Crystal record: Hf2TiPd4P4 (Pm)

Hf2TiPd4P4 was derived from Hf2TiPd4As4 (Pm) by replacing As by P.

How was it computed?
r2SCAN: meta-GGA DFT (VASP), gave the structure
PBEsol: plane-wave DFT (VASP), relaxed for itself
PET-OMAD-S: machine-learned potential, relaxed for itself

Computing times, on virtual CPUs of a shared Intel Xeon server
Method | k-points | One run
r2SCAN (VASP) | 5×8×4 | 5.2 min on 2 CPUs
PBEsol (VASP) | 5×8×4 | 2.2 min on 4 CPUs
OFR2 (VASP) | 5×8×4 | 4.6 min on 2 CPUs
HSE06 (VASP) | 3×5×2 | 4.7 min on 16 CPUs
PET-OMAD-S | n/a | under 1 s on 1 CPU
One run is the wall time to compute the 11-atom cell from scratch, at fixed geometry with those k-points, plus any analysis of its bands, orbitals and charges, which differs between methods.

The formation energy's elemental references include orthorhombic P.

Where are the atoms?
The crystal is monoclinic (Pm). Its primitive cell in POSCAR format:
Hf2TiPd4P4
1.0
6.3636 0 -0.0243
0 3.7457 0
-0.1173 0 7.4231
Ti P Pd Hf
1 4 4 2
Direct
0.4934 0 0.1366
0.6825 0 0.4276
0.1997 0 0.6866
0.7021 0.5 0.9393
0.2294 0.5 0.1879
0.5999 0 0.7388
0.1071 0 0.3722
0.8131 0.5 0.2507
0.3112 0.5 0.8715
0.9944 0 0.9954
0.9176 0.5 0.6242

What is known of its stability?
At 0 K, PET-OMAD-S finds no imaginary vibration in a supercell of 44 atoms.

What does the calculation predict?
Formation energy (eV/atom): r2SCAN gives −0.976, PBEsol gives −0.988, PET-OMAD-S gives −0.981
Volume per atom (Å³): r2SCAN gives 16.08, PBEsol gives 15.69, PET-OMAD-S gives 15.78
Bulk modulus (GPa): PET-OMAD-S gives 153

It has no band gap in r2SCAN.